Relaxed structures: InGaAs2

In InGaAs2, one In atom in 8 (site 1 of 2) was replaced by Zn, Ge or Sn. All runs used one cell of 32 atoms, in which the atoms and the lattice relaxed.

Zn substituting for In (site 1 of 2) in InGaAs2 (P3m1), 1 in 8, relaxed in r2SCAN:
{"group": "P3m1", "cell": {"a": 8.233, "c": 13.703}, "sites": [["As", "1a", 0, 0, 0.3264], ["As", "1a", 0, 0, 0.8127], ["As", "1c", "2/3", "1/3", 0.05], ["As", "1c", "2/3", "1/3", 0.5774], ["As", "3d", 0.0011, 0.5006, 0.8122], ["As", "3d", 0.0016, 0.5008, 0.3159], ["As", "3d", 0.1574, 0.3149, 0.5745], ["As", "3d", 0.1663, 0.3326, 0.0503], ["Ga", "1a", 0, 0, 0.9918], ["Ga", "1c", "2/3", "1/3", 0.7559], ["Ga", "3d", 0.0004, 0.5002, 0.9924], ["Ga", "3d", 0.1662, 0.3323, 0.7527], ["In", "1c", "2/3", "1/3", 0.243], ["In", "3d", 0.0054, 0.5027, 0.5075], ["In", "3d", 0.1632, 0.3264, 0.243], ["Zn", "1a", 0, 0, 0.5052]]}

Zn substituting for In (site 1 of 2) in InGaAs2 (P3m1), 1 in 8, relaxed in PBEsol:
{"group": "P3m1", "cell": {"a": 8.208, "c": 13.654}, "sites": [["As", "1a", 0, 0, 0.3267], ["As", "1a", 0, 0, 0.8126], ["As", "1c", "2/3", "1/3", 0.0501], ["As", "1c", "2/3", "1/3", 0.577], ["As", "3d", 0.0012, 0.5006, 0.8121], ["As", "3d", 0.0019, 0.501, 0.316], ["As", "3d", 0.1568, 0.3136, 0.5742], ["As", "3d", 0.1663, 0.3326, 0.0503], ["Ga", "1a", 0, 0, 0.992], ["Ga", "1c", "2/3", "1/3", 0.756], ["Ga", "3d", 0.0003, 0.5001, 0.9926], ["Ga", "3d", 0.1662, 0.3324, 0.7528], ["In", "1c", "2/3", "1/3", 0.2431], ["In", "3d", 0.0061, 0.503, 0.5076], ["In", "3d", 0.1631, 0.3262, 0.2429], ["Zn", "1a", 0, 0, 0.5048]]}

Ge substituting for In (site 1 of 2) in InGaAs2 (P3m1), 1 in 8, relaxed in r2SCAN:
{"group": "P3m1", "cell": {"a": 8.296, "c": 13.655}, "sites": [["As", "1a", 0, 0, 0.3253], ["As", "1a", 0, 0, 0.8122], ["As", "1c", "2/3", "1/3", 0.0469], ["As", "1c", "2/3", "1/3", 0.5798], ["As", "3d", 0.0009, 0.5004, 0.8117], ["As", "3d", 0.1625, 0.325, 0.5746], ["As", "3d", 0.166, 0.332, 0.0497], ["As", "3d", 0.5004, 0.0009, 0.3128], ["Ga", "1a", 0, 0, 0.9933], ["Ga", "1c", "2/3", "1/3", 0.76], ["Ga", "3d", 0.0007, 0.5004, 0.9934], ["Ga", "3d", 0.166, 0.332, 0.7568], ["Ge", "1a", 0, 0, 0.5111], ["In", "1c", "2/3", "1/3", 0.2395], ["In", "3d", 0.1651, 0.3302, 0.2437], ["In", "3d", 0.502, 0.0039, 0.5041]]}

Ge substituting for In (site 1 of 2) in InGaAs2 (P3m1), 1 in 8, relaxed in PBEsol:
{"group": "P3m1", "cell": {"a": 8.277, "c": 13.6}, "sites": [["As", "1a", 0, 0, 0.3256], ["As", "1a", 0, 0, 0.812], ["As", "1c", "2/3", "1/3", 0.0463], ["As", "1c", "2/3", "1/3", 0.5804], ["As", "3d", 0.0013, 0.5006, 0.8116], ["As", "3d", 0.1627, 0.3255, 0.5742], ["As", "3d", 0.1659, 0.3318, 0.0497], ["As", "3d", 0.5006, 0.0012, 0.3124], ["Ga", "1a", 0, 0, 0.9935], ["Ga", "1c", "2/3", "1/3", 0.7611], ["Ga", "3d", 0.0011, 0.5005, 0.9938], ["Ga", "3d", 0.166, 0.332, 0.7569], ["Ge", "1a", 0, 0, 0.5112], ["In", "1c", "2/3", "1/3", 0.2389], ["In", "3d", 0.165, 0.33, 0.2438], ["In", "3d", 0.5023, 0.0046, 0.5039]]}

Sn substituting for In (site 1 of 2) in InGaAs2 (P3m1), 1 in 8, relaxed in r2SCAN:
{"group": "P3m1", "cell": {"a": 8.335, "c": 13.725}, "sites": [["As", "1a", 0, 0, 0.3143], ["As", "1a", 0, 0, 0.8123], ["As", "1c", "2/3", "1/3", 0.0477], ["As", "1c", "2/3", "1/3", 0.5794], ["As", "3d", 0.1666, 0.3331, 0.0482], ["As", "3d", 0.1696, 0.3393, 0.5786], ["As", "3d", 0.5002, 0.0005, 0.813], ["As", "3d", 0.5004, 0.0007, 0.3126], ["Ga", "1a", 0, 0, 0.9935], ["Ga", "1c", "2/3", "1/3", 0.7599], ["Ga", "3d", 0.167, 0.3339, 0.7601], ["Ga", "3d", 0.5001, 0.0002, 0.9938], ["In", "1c", "2/3", "1/3", 0.2398], ["In", "3d", 0.1672, 0.3345, 0.2409], ["In", "3d", 0.5023, 0.0045, 0.5035], ["Sn", "1a", 0, 0, 0.5093]]}

Sn substituting for In (site 1 of 2) in InGaAs2 (P3m1), 1 in 8, relaxed in PBEsol:
{"group": "P3m1", "cell": {"a": 8.315, "c": 13.667}, "sites": [["As", "1a", 0, 0, 0.3146], ["As", "1a", 0, 0, 0.8121], ["As", "1c", "2/3", "1/3", 0.0471], ["As", "1c", "2/3", "1/3", 0.5799], ["As", "3d", 0.1665, 0.3329, 0.0481], ["As", "3d", 0.1701, 0.3403, 0.5784], ["As", "3d", 0.5001, 0.0002, 0.8129], ["As", "3d", 0.5005, 0.001, 0.3121], ["Ga", "1a", 0, 0, 0.9937], ["Ga", "1c", "2/3", "1/3", 0.7608], ["Ga", "3d", 0.0001, 0.5, 0.9943], ["Ga", "3d", 0.1669, 0.3338, 0.7603], ["In", "1c", "2/3", "1/3", 0.2392], ["In", "3d", 0.1671, 0.3342, 0.241], ["In", "3d", 0.5026, 0.0053, 0.5031], ["Sn", "1a", 0, 0, 0.5098]]}

Sn substituting for In (site 1 of 2) in InGaAs2 (P3m1), 1 in 8, relaxed in r2SCAN+rVV10:
{"group": "P3m1", "cell": {"a": 8.291, "c": 13.684}, "sites": [["As", "1a", 0, 0, 0.3147], ["As", "1a", 0, 0, 0.8123], ["As", "1c", "2/3", "1/3", 0.0477], ["As", "1c", "2/3", "1/3", 0.5798], ["As", "3d", 0.1665, 0.3331, 0.0481], ["As", "3d", 0.1699, 0.3398, 0.5792], ["As", "3d", 0.5003, 0.0005, 0.8131], ["As", "3d", 0.5003, 0.0006, 0.3126], ["Ga", "1a", 0, 0, 0.9931], ["Ga", "1c", "2/3", "1/3", 0.76], ["Ga", "3d", 0.1671, 0.3341, 0.7601], ["Ga", "3d", 0.5001, 0.0003, 0.9935], ["In", "1c", "2/3", "1/3", 0.2396], ["In", "3d", 0.167, 0.334, 0.2405], ["In", "3d", 0.5023, 0.0046, 0.5033], ["Sn", "1a", 0, 0, 0.5097]]}
